Computed properties of CaGaIn5 (P4/mmm)

This crystal was built from CaZnIn5 (P4/mmm) by replacing Zn by Ga.

How was it computed?
r2SCAN: meta-GGA DFT (our DFT code), gave the structure
PBEsol: plane-wave DFT (our DFT code), relaxed for itself
PET-MAD-S 1.6: machine-learned potential, relaxed for itself
AM05: plane-wave DFT (VASP), relaxed for itself

Computing times, on virtual CPUs of a shared AMD EPYC server
Method | k-points | One run
r2SCAN (our DFT code) | 7×7×5 | 38 s on 1 CPU
PBEsol (our DFT code) | 7×7×5 | 32 s on 1 CPU
AM05 (VASP) | 7×7×5 | not given
MS1 (VASP) | 7×7×5 | not given
rSCAN (GPAW) | 7×7×5 | not given
HSE06 (our DFT code) | 6×6×4 | 52 s on 4 CPUs
PET-MAD-S 1.6 | n/a | under 1 s on 1 CPU
One run is the wall time to compute the 7-atom cell from scratch, at fixed geometry with those k-points, plus any analysis of its bands, orbitals and charges, which differs between methods.

The density of states is a broadened average over interpolated bands, and can be 20% or more from the value at the Fermi level itself.

Where are the atoms?
The crystal is tetragonal (P4/mmm). Its primitive cell in POSCAR format:
CaGaIn5
1.0
4.8122 0 0
0 4.8122 0
0 0 7.7771
Ca Ga In
1 1 5
Direct
0 0 0
0 0 0.5
0.5 0.5 0
0 0.5 0.2917
0 0.5 0.7083
0.5 0 0.2917
0.5 0 0.7083

What is known of its stability?
At 0 K, PBEsol in the program VASP finds no imaginary vibration at the zone centre, though PET-MAD-S 1.6 finds almost no stiffness against one strain.

What does the calculation predict?
Property | r2SCAN | PBEsol | PET-MAD-S 1.6 | AM05
Formation energy (eV/atom) | −0.203 | −0.172 | −0.172 | −0.160
Volume per atom (Å³) | 25.73 | 25.07 | 25.85 | 25.18
Bulk modulus (GPa) | n/a | 44 | n/a | n/a
Density of states at E_F (states/eV per atom) | 0.37 | 0.39 | n/a | 0.40
Highest phonon at Γ (cm⁻¹) | n/a | 177 | 169 | n/a

It has no band gap in r2SCAN, and the states at the Fermi level are mainly In p and In s. It has none in HSE06 either.